Relaxed structures: FeNiB2

A uniaxial stress strained FeNiB2 along [100]. Positive strain is tensile. Indices refer to the conventional cell of the ordered crystal (P21/m). The atoms and the rest of the lattice relaxed, so that the only stress is the imposed one.

FeNiB2 (P21/m), relaxed in PBEsol:
{"group": "P2_1/m", "cell": {"a": 3.921, "b": 3.017, "c": 5.193, "beta": 91.66}, "sites": [["B", "2e", 0.1156, 0.75, 0.0363], ["B", "2e", 0.3757, 0.75, 0.5279], ["Fe", "2e", 0.1256, 0.25, 0.3235], ["Ni", "2e", 0.3788, 0.25, 0.8233]]}

FeNiB2 (P21/m), -0.75% uniaxial strain along [100], relaxed in PBEsol:
{"group": "P2_1/m", "cell": {"a": 3.892, "b": 3.02, "c": 5.215, "beta": 91.58}, "sites": [["B", "2e", 0.1158, 0.75, 0.0361], ["B", "2e", 0.3752, 0.75, 0.5278], ["Fe", "2e", 0.1248, 0.25, 0.3228], ["Ni", "2e", 0.3795, 0.25, 0.823]]}

FeNiB2 (P21/m), +0.75% uniaxial strain along [100], relaxed in PBEsol:
{"group": "P2_1/m", "cell": {"a": 3.951, "b": 3.013, "c": 5.174, "beta": 91.73}, "sites": [["B", "2e", 0.1153, 0.75, 0.0365], ["B", "2e", 0.3761, 0.75, 0.5279], ["Fe", "2e", 0.1263, 0.25, 0.3241], ["Ni", "2e", 0.3781, 0.25, 0.8236]]}

FeNiB2 (P21/m), +1.5% uniaxial strain along [100], relaxed in PBEsol:
{"group": "P2_1/m", "cell": {"a": 3.98, "b": 3.008, "c": 5.157, "beta": 91.79}, "sites": [["B", "2e", 0.1151, 0.75, 0.0366], ["B", "2e", 0.3767, 0.75, 0.5279], ["Fe", "2e", 0.1271, 0.25, 0.3246], ["Ni", "2e", 0.3773, 0.25, 0.8239]]}

FeNiB2 (P21/m), +1.5% uniaxial strain along [100], other dimensions held, relaxed in PBEsol:
{"group": "P2_1/m", "cell": {"a": 3.98, "b": 3.017, "c": 5.194, "beta": 91.69}, "sites": [["B", "2e", 0.1148, 0.75, 0.0364], ["B", "2e", 0.3768, 0.75, 0.5278], ["Fe", "2e", 0.1267, 0.25, 0.3241], ["Ni", "2e", 0.3779, 0.25, 0.8236]]}
